Relaxed structures: Au3SnBi3

Films of Au3SnBi3 were cut with (0001) or (10-11) faces. Each has the bulk's composition, and bare surfaces. Indices refer to the conventional cell of the ordered crystal (R-3). The in-plane lattice was held at the bulk's, and all atoms relaxed.

Au3SnBi3 (R-3), relaxed in r2SCAN:
{"group": "R-3", "cell": {"a": 8.692, "c": 17.149}, "sites": [["Au", "18f", 0.0151, 0.4306, 0.073], ["Bi", "18f", 0.0454, 0.7793, 0.099], ["Sn", "6c", 0, 0, 0.3146]]}

The (0001) surface of Au3SnBi3 (R-3), 11.3 Å film, relaxed in PBEsol:
28
Lattice="8.5446 0 0 -4.2723 7.3998 0 0 0 21.9" pbc="T T F"
Bi 3.01 0.282 6.331
Bi 6.795 2.466 6.331
Bi 3.012 4.652 6.331
Au 1.12 2.474 6.602
Au -2.69 5.192 6.602
Au 1.569 7.133 6.602
Sn 0 0 7.888
Sn 0 4.933 7.889
Au -1.209 2.52 9.14
Au 2.694 5.093 9.14
Au -1.485 7.187 9.14
Bi 5.641 0.233 9.879
Bi 1.654 2.398 9.879
Bi 5.522 4.769 9.879
Bi -1.25 2.631 12.021
Bi 2.619 5.002 12.021
Bi -1.369 7.167 12.021
Au 5.758 0.213 12.76
Au 1.578 2.307 12.76
Au 5.481 4.88 12.76
Sn 0 0 14.012
Sn 4.272 2.467 14.011
Au 2.703 0.267 15.298
Au 6.962 2.207 15.298
Au 3.152 4.926 15.298
Bi 1.261 2.748 15.569
Bi -2.523 4.934 15.569
Bi 1.262 7.118 15.569

The (0001) surface of Au3SnBi3 (R-3), 11.3 Å film, relaxed in r2SCAN:
28
Lattice="8.6935 0 0 -4.3467 7.5288 0 0 0 21.9" pbc="T T F"
Bi 3.064 0.276 6.313
Bi 6.922 2.515 6.313
Bi 3.054 4.737 6.313
Au 1.128 2.503 6.514
Au -2.743 5.3 6.514
Au 1.615 7.254 6.514
Sn 0 0 7.775
Sn 0 5.019 7.776
Au -1.287 2.567 9.116
Au 2.767 5.131 9.116
Au -1.48 7.36 9.116
Bi 5.773 0.187 9.92
Bi 1.622 2.435 9.92
Bi 5.645 4.906 9.92
Bi -1.298 2.622 11.98
Bi 2.725 5.093 11.98
Bi -1.427 7.342 11.98
Au 5.827 0.169 12.784
Au 1.58 2.398 12.784
Au 5.633 4.962 12.784
Sn 0 0 14.125
Sn 4.347 2.51 14.124
Au 2.732 0.275 15.386
Au 7.09 2.229 15.386
Au 3.219 5.026 15.386
Bi 1.293 2.792 15.587
Bi -2.575 5.013 15.587
Bi 1.282 7.252 15.587

The (10-11) surface of Au3SnBi3 (R-3), 13.6 Å film, relaxed in PBEsol:
28
Lattice="7.4956 0.0001 0 -2.6254 7.0207 0 0 0 25.5157" pbc="T T F"
Bi 2.744 6.647 7.057
Bi -1.496 4.996 7.172
Au 1.289 4.348 7.651
Sn 3.459 2.69 7.933
Bi 0.195 1.831 8.228
Au 0.155 6.979 8.299
Au 3.895 5.484 9.304
Au 5.707 3.365 9.575
Au 2.044 1.827 10.445
Bi 4.806 0.4 10.473
Sn -1.238 6.116 10.683
Bi 3.574 3.865 11.725
Bi -0.27 2.662 11.915
Au 1.098 5.269 12.071
Au -1.479 5.394 13.445
Bi 2.515 0.98 13.6
Bi 3.541 6.799 13.791
Sn 0.858 4.547 14.832
Bi 4.934 3.242 15.043
Au 0.2 1.816 15.07
Au 4.033 0.278 15.941
Au 3.219 5.179 16.211
Au -0.536 3.684 17.217
Bi 2.049 1.812 17.288
Sn 6.281 0.953 17.582
Au -1.67 6.315 17.865
Bi 1.115 5.668 18.344
Bi 4.371 4.017 18.459
